Computed properties of FeCo6 (Cmcm)

FeCo6 was modelled from RuCo6 (Cmcm; itself made from RuAl6 by substitution) by replacing Ru by Mn, then replacing Mn by Fe.

Method
The geometry is from PBEsol (VASP, 500 eV cutoff) under symmetry constraints. Values from the machine-learned potential SevenNet-l3i5 follow a separate relaxation.

Computing times, on virtual CPUs of a shared server
Method | k-points | One run
PBEsol (VASP) | 7×7×4 | 3.6 min on 8 CPUs
SevenNet-l3i5 | n/a | under 1 s on 1 CPU
One run is the wall time to compute the 14-atom cell from scratch, at fixed geometry with those k-points, plus any analysis of its bands, orbitals and charges, which differs between methods.

The density of states is a broadened average over interpolated bands, and can be 20% or more from the value at the Fermi level itself. The spins were started parallel, and another order may lie lower.

Properties
Formation energy (eV/atom): PBEsol gives 0.204, SevenNet-l3i5 gives 0.093
Spin moment per atom (μB): PBEsol gives 1.73
Volume per atom (Å³): PBEsol gives 10.91, SevenNet-l3i5 gives 11.45
Density of states within 0.4 eV of E_F (states/eV per atom): PBEsol gives 1.18

It has no band gap in PBEsol, and the states at the Fermi level are mainly Co d.

Stability
At 0 K, SevenNet-l3i5 finds it unstable, with imaginary vibration at the zone centre (down to 47i cm⁻¹). In PBEsol it is unstable against its elements.

Structure
data_FeCo6
_symmetry_space_group_name_H-M 'Cmcm'
_symmetry_Int_Tables_number 63
_cell_length_a 6.966
_cell_length_b 5.648
_cell_length_c 7.765
_cell_angle_alpha 90
_cell_angle_beta 90
_cell_angle_gamma 90
loop_
_atom_site_label
_atom_site_fract_x
_atom_site_fract_y
_atom_site_fract_z
Co1 0.3074 0 0
Co2 0 0.1602 0.0917
Co3 0.3187 0.3385 0.25
Fe1 0 0.5141 0.25